Relaxed structures: TiTa6Nb2

In TiTa6Nb2, one Nb atom in 8 was replaced by Mn, Mo or Hf. All runs used one cell of 36 atoms, in which the atoms and the lattice relaxed.

TiTa6Nb2 (P-3m1), relaxed in HSE06:
{"group": "P-3m1", "cell": {"a": 4.647, "c": 8.628}, "sites": [["Nb", "2d", "1/3", "2/3", 0.5497], ["Ta", "2c", 0, 0, 0.3295], ["Ta", "2d", "1/3", "2/3", 0.2133], ["Ta", "2d", "1/3", "2/3", 0.8794], ["Ti", "1a", 0, 0, 0]]}

TiTa6Nb2 (P-3m1), relaxed in HISS:
{"group": "P-3m1", "cell": {"a": 4.671, "c": 8.557}, "sites": [["Nb", "2d", "1/3", "2/3", 0.5491], ["Ta", "2c", 0, 0, 0.3285], ["Ta", "2d", "1/3", "2/3", 0.2142], ["Ta", "2d", "1/3", "2/3", 0.8758], ["Ti", "1a", 0, 0, 0]]}

Mn substituting for Nb in TiTa6Nb2 (P-3m1), 1 in 8, relaxed in r2SCAN:
{"group": "P3m1", "cell": {"a": 9.262, "c": 8.581}, "sites": [["Mn", "1c", "2/3", "1/3", 0.5566], ["Nb", "1b", "1/3", "2/3", 0.4494], ["Nb", "3d", 0.1667, 0.3334, 0.5517], ["Nb", "3d", 0.3429, 0.1715, 0.452], ["Ta", "1a", 0, 0, 0.3324], ["Ta", "1a", 0, 0, 0.6683], ["Ta", "1b", "1/3", "2/3", 0.1144], ["Ta", "1b", "1/3", "2/3", 0.7822], ["Ta", "1c", "2/3", "1/3", 0.2235], ["Ta", "1c", "2/3", "1/3", 0.871], ["Ta", "3d", 0.0008, 0.5004, 0.3286], ["Ta", "3d", 0.1659, 0.3318, 0.2159], ["Ta", "3d", 0.1672, 0.3344, 0.8836], ["Ta", "3d", 0.3322, 0.1661, 0.7863], ["Ta", "3d", 0.3349, 0.1675, 0.1186], ["Ta", "3d", 0.5052, 0.0104, 0.6661], ["Ti", "1a", 0, 0, 0.002], ["Ti", "3d", 0.5009, 0.0019, 0.9974]]}

Mn substituting for Nb in TiTa6Nb2 (P-3m1), 1 in 8, relaxed in PBEsol:
{"group": "P3m1", "cell": {"a": 9.203, "c": 8.478}, "sites": [["Mn", "1a", 0, 0, 0.4441], ["Nb", "1c", "2/3", "1/3", 0.5517], ["Nb", "3d", 0.1624, 0.3249, 0.5491], ["Nb", "3d", 0.5001, 0.0002, 0.4477], ["Ta", "1a", 0, 0, 0.125], ["Ta", "1a", 0, 0, 0.7772], ["Ta", "1b", "1/3", "2/3", 0.3313], ["Ta", "1b", "1/3", "2/3", 0.6667], ["Ta", "1c", "2/3", "1/3", 0.2186], ["Ta", "1c", "2/3", "1/3", 0.8883], ["Ta", "3d", 0.0013, 0.5007, 0.7834], ["Ta", "3d", 0.1658, 0.3316, 0.8842], ["Ta", "3d", 0.1669, 0.3338, 0.215], ["Ta", "3d", 0.3244, 0.1622, 0.334], ["Ta", "3d", 0.3331, 0.1665, 0.6702], ["Ta", "3d", 0.5004, 0.0008, 0.1144], ["Ti", "1b", "1/3", "2/3", 0.9972], ["Ti", "3d", 0.3314, 0.1657, 0.002]]}

Mn substituting for Nb in TiTa6Nb2 (P-3m1), 1 in 8, relaxed in HSE06:
{"group": "P3m1", "cell": {"a": 9.258, "c": 8.606}, "sites": [["Mn", "1a", 0, 0, 0.4428], ["Nb", "1c", "2/3", "1/3", 0.5489], ["Nb", "3d", 0.0003, 0.5002, 0.4494], ["Nb", "3d", 0.1613, 0.3225, 0.5461], ["Ta", "1a", 0, 0, 0.1334], ["Ta", "1a", 0, 0, 0.7744], ["Ta", "1b", "1/3", "2/3", 0.3334], ["Ta", "1b", "1/3", "2/3", 0.6691], ["Ta", "1c", "2/3", "1/3", 0.2168], ["Ta", "1c", "2/3", "1/3", 0.8848], ["Ta", "3d", 0.0018, 0.5009, 0.785], ["Ta", "3d", 0.1662, 0.3323, 0.8778], ["Ta", "3d", 0.1681, 0.3361, 0.2112], ["Ta", "3d", 0.3204, 0.1602, 0.3346], ["Ta", "3d", 0.3363, 0.1682, 0.6732], ["Ta", "3d", 0.5011, 0.0022, 0.1176], ["Ti", "1b", "1/3", "2/3", 0.0001], ["Ti", "3d", 0.3311, 0.1656, 0.0039]]}

Mn substituting for Nb in TiTa6Nb2 (P-3m1), 1 in 8, relaxed in HISS:
{"group": "P3m1", "cell": {"a": 9.283, "c": 8.578}, "sites": [["Mn", "1b", "1/3", "2/3", 0.4443], ["Nb", "1a", 0, 0, 0.549], ["Nb", "3d", 0.0121, 0.506, 0.5462], ["Nb", "3d", 0.3328, 0.1664, 0.449], ["Ta", "1a", 0, 0, 0.2195], ["Ta", "1a", 0, 0, 0.8832], ["Ta", "1b", "1/3", "2/3", 0.1374], ["Ta", "1b", "1/3", "2/3", 0.768], ["Ta", "1c", "2/3", "1/3", 0.3337], ["Ta", "1c", "2/3", "1/3", 0.6695], ["Ta", "3d", 0.0003, 0.5001, 0.8757], ["Ta", "3d", 0.1639, 0.3277, 0.6747], ["Ta", "3d", 0.1737, 0.3475, 0.3344], ["Ta", "3d", 0.3307, 0.1653, 0.1185], ["Ta", "3d", 0.3354, 0.1677, 0.7851], ["Ta", "3d", 0.5019, 0.0037, 0.2102], ["Ti", "1c", "2/3", "1/3", 0.0021], ["Ti", "3d", 0.1679, 0.3357, 0.004]]}

Mo substituting for Nb in TiTa6Nb2 (P-3m1), 1 in 8, relaxed in r2SCAN:
{"group": "P3m1", "cell": {"a": 9.28, "c": 8.609}, "sites": [["Mo", "1c", "2/3", "1/3", 0.5539], ["Nb", "1b", "1/3", "2/3", 0.4492], ["Nb", "3d", 0.1667, 0.3334, 0.5513], ["Nb", "3d", 0.338, 0.169, 0.4503], ["Ta", "1a", 0, 0, 0.3306], ["Ta", "1a", 0, 0, 0.6691], ["Ta", "1b", "1/3", "2/3", 0.1155], ["Ta", "1b", "1/3", "2/3", 0.784], ["Ta", "1c", "2/3", "1/3", 0.2198], ["Ta", "1c", "2/3", "1/3", 0.8788], ["Ta", "3d", 0.0016, 0.5008, 0.3286], ["Ta", "3d", 0.1663, 0.3325, 0.2146], ["Ta", "3d", 0.167, 0.3339, 0.883], ["Ta", "3d", 0.3323, 0.1662, 0.7868], ["Ta", "3d", 0.3343, 0.1671, 0.1185], ["Ta", "3d", 0.5026, 0.0051, 0.6681], ["Ti", "1a", 0, 0, 0.0007], ["Ti", "3d", 0.5006, 0.0011, 0.9982]]}

Mo substituting for Nb in TiTa6Nb2 (P-3m1), 1 in 8, relaxed in PBEsol:
{"group": "P3m1", "cell": {"a": 9.219, "c": 8.509}, "sites": [["Mo", "1b", "1/3", "2/3", 0.554], ["Nb", "1a", 0, 0, 0.4485], ["Nb", "3d", 0.0041, 0.502, 0.4494], ["Nb", "3d", 0.3333, 0.1666, 0.5519], ["Ta", "1a", 0, 0, 0.1129], ["Ta", "1a", 0, 0, 0.7833], ["Ta", "1b", "1/3", "2/3", 0.2197], ["Ta", "1b", "1/3", "2/3", 0.8817], ["Ta", "1c", "2/3", "1/3", 0.3314], ["Ta", "1c", "2/3", "1/3", 0.669], ["Ta", "3d", 0.0009, 0.5005, 0.1158], ["Ta", "3d", 0.1662, 0.3323, 0.3293], ["Ta", "3d", 0.1688, 0.3376, 0.6679], ["Ta", "3d", 0.3328, 0.1664, 0.8856], ["Ta", "3d", 0.3341, 0.167, 0.2155], ["Ta", "3d", 0.5004, 0.0007, 0.7857], ["Ti", "1c", "2/3", "1/3", 0.0012], ["Ti", "3d", 0.1672, 0.3345, 0.9985]]}

Mo substituting for Nb in TiTa6Nb2 (P-3m1), 1 in 8, relaxed in HSE06:
{"group": "P3m1", "cell": {"a": 9.273, "c": 8.629}, "sites": [["Mo", "1a", 0, 0, 0.4461], ["Nb", "1c", "2/3", "1/3", 0.5496], ["Nb", "3d", 0.1638, 0.3277, 0.5481], ["Nb", "3d", 0.5001, 0.0002, 0.4499], ["Ta", "1a", 0, 0, 0.1237], ["Ta", "1a", 0, 0, 0.7801], ["Ta", "1b", "1/3", "2/3", 0.3312], ["Ta", "1b", "1/3", "2/3", 0.6705], ["Ta", "1c", "2/3", "1/3", 0.215], ["Ta", "1c", "2/3", "1/3", 0.8826], ["Ta", "3d", 0.0009, 0.5004, 0.7863], ["Ta", "3d", 0.1663, 0.3325, 0.8785], ["Ta", "3d", 0.1674, 0.3347, 0.2117], ["Ta", "3d", 0.3268, 0.1634, 0.332], ["Ta", "3d", 0.3358, 0.1679, 0.6723], ["Ta", "3d", 0.5004, 0.0008, 0.1193], ["Ti", "1b", "1/3", "2/3", 0.0002], ["Ti", "3d", 0.3322, 0.1661, 0.0023]]}

Mo substituting for Nb in TiTa6Nb2 (P-3m1), 1 in 8, relaxed in HISS:
{"group": "P3m1", "cell": {"a": 9.302, "c": 8.587}, "sites": [["Mo", "1c", "2/3", "1/3", 0.5535], ["Nb", "1a", 0, 0, 0.4506], ["Nb", "3d", 0.1663, 0.3326, 0.55], ["Nb", "3d", 0.5034, 0.0068, 0.4524], ["Ta", "1a", 0, 0, 0.1193], ["Ta", "1a", 0, 0, 0.7826], ["Ta", "1b", "1/3", "2/3", 0.3292], ["Ta", "1b", "1/3", "2/3", 0.6692], ["Ta", "1c", "2/3", "1/3", 0.2237], ["Ta", "1c", "2/3", "1/3", 0.8727], ["Ta", "3d", 0.0021, 0.501, 0.7885], ["Ta", "3d", 0.1661, 0.3322, 0.8792], ["Ta", "3d", 0.1673, 0.3346, 0.2139], ["Ta", "3d", 0.3293, 0.1647, 0.3267], ["Ta", "3d", 0.3415, 0.1707, 0.668], ["Ta", "3d", 0.5003, 0.0006, 0.1236], ["Ti", "1b", "1/3", "2/3", 0.9992], ["Ti", "3d", 0.3345, 0.1673, 0.9976]]}

Hf substituting for Nb in TiTa6Nb2 (P-3m1), 1 in 8, relaxed in r2SCAN:
{"group": "P3m1", "cell": {"a": 9.318, "c": 8.624}, "sites": [["Hf", "1c", "2/3", "1/3", 0.5484], ["Nb", "1b", "1/3", "2/3", 0.448], ["Nb", "3d", 0.1665, 0.333, 0.5512], ["Nb", "3d", 0.3257, 0.1628, 0.4476], ["Ta", "1a", 0, 0, 0.3283], ["Ta", "1a", 0, 0, 0.6709], ["Ta", "1b", "1/3", "2/3", 0.12], ["Ta", "1b", "1/3", "2/3", 0.7883], ["Ta", "1c", "2/3", "1/3", 0.2075], ["Ta", "1c", "2/3", "1/3", 0.8886], ["Ta", "3d", 0.007, 0.5035, 0.6718], ["Ta", "3d", 0.1662, 0.3324, 0.8819], ["Ta", "3d", 0.1672, 0.3344, 0.215], ["Ta", "3d", 0.3325, 0.1662, 0.1158], ["Ta", "3d", 0.3354, 0.1677, 0.7838], ["Ta", "3d", 0.5015, 0.0029, 0.3313], ["Ti", "1a", 0, 0, 0.9988], ["Ti", "3d", 0.0019, 0.5009, 0.002]]}

Hf substituting for Nb in TiTa6Nb2 (P-3m1), 1 in 8, relaxed in PBEsol:
{"group": "P3m1", "cell": {"a": 9.253, "c": 8.524}, "sites": [["Hf", "1c", "2/3", "1/3", 0.5493], ["Nb", "1b", "1/3", "2/3", 0.4476], ["Nb", "3d", 0.1665, 0.3331, 0.5518], ["Nb", "3d", 0.3264, 0.1632, 0.4466], ["Ta", "1a", 0, 0, 0.3285], ["Ta", "1a", 0, 0, 0.6703], ["Ta", "1b", "1/3", "2/3", 0.1176], ["Ta", "1b", "1/3", "2/3", 0.7873], ["Ta", "1c", "2/3", "1/3", 0.2086], ["Ta", "1c", "2/3", "1/3", 0.8902], ["Ta", "3d", 0.0058, 0.5029, 0.6719], ["Ta", "3d", 0.1662, 0.3325, 0.8844], ["Ta", "3d", 0.1672, 0.3343, 0.2157], ["Ta", "3d", 0.3322, 0.1661, 0.1129], ["Ta", "3d", 0.335, 0.1675, 0.7832], ["Ta", "3d", 0.5011, 0.0023, 0.3319], ["Ti", "1a", 0, 0, 0.9982], ["Ti", "3d", 0.0019, 0.5009, 0.0024]]}

Hf substituting for Nb in TiTa6Nb2 (P-3m1), 1 in 8, relaxed in HSE06:
{"group": "P3m1", "cell": {"a": 9.328, "c": 8.622}, "sites": [["Hf", "1b", "1/3", "2/3", 0.5471], ["Nb", "1a", 0, 0, 0.4485], ["Nb", "3d", 0.3341, 0.1671, 0.5498], ["Nb", "3d", 0.5044, 0.0088, 0.4495], ["Ta", "1a", 0, 0, 0.1234], ["Ta", "1a", 0, 0, 0.7888], ["Ta", "1b", "1/3", "2/3", 0.2054], ["Ta", "1b", "1/3", "2/3", 0.8881], ["Ta", "1c", "2/3", "1/3", 0.3285], ["Ta", "1c", "2/3", "1/3", 0.6719], ["Ta", "3d", 0.0026, 0.5013, 0.7844], ["Ta", "3d", 0.1622, 0.3244, 0.6717], ["Ta", "3d", 0.168, 0.336, 0.3301], ["Ta", "3d", 0.3322, 0.1661, 0.2144], ["Ta", "3d", 0.3341, 0.1671, 0.8781], ["Ta", "3d", 0.5002, 0.0004, 0.1198], ["Ti", "1c", "2/3", "1/3", 0.9993], ["Ti", "3d", 0.1659, 0.3319, 0.0017]]}

Hf substituting for Nb in TiTa6Nb2 (P-3m1), 1 in 8, relaxed in HISS:
{"group": "P3m1", "cell": {"a": 9.364, "c": 8.578}, "sites": [["Hf", "1b", "1/3", "2/3", 0.5486], ["Nb", "1a", 0, 0, 0.4489], ["Nb", "3d", 0.3347, 0.1674, 0.549], ["Nb", "3d", 0.5041, 0.0082, 0.4501], ["Ta", "1a", 0, 0, 0.1247], ["Ta", "1a", 0, 0, 0.789], ["Ta", "1b", "1/3", "2/3", 0.2049], ["Ta", "1b", "1/3", "2/3", 0.8865], ["Ta", "1c", "2/3", "1/3", 0.3269], ["Ta", "1c", "2/3", "1/3", 0.6717], ["Ta", "3d", 0.0028, 0.5014, 0.7831], ["Ta", "3d", 0.1621, 0.3242, 0.6729], ["Ta", "3d", 0.168, 0.336, 0.3291], ["Ta", "3d", 0.3321, 0.166, 0.2149], ["Ta", "3d", 0.3332, 0.1666, 0.8753], ["Ta", "3d", 0.5001, 0.0002, 0.1237], ["Ti", "1c", "2/3", "1/3", 0.9993], ["Ti", "3d", 0.1662, 0.3324, 0.0017]]}
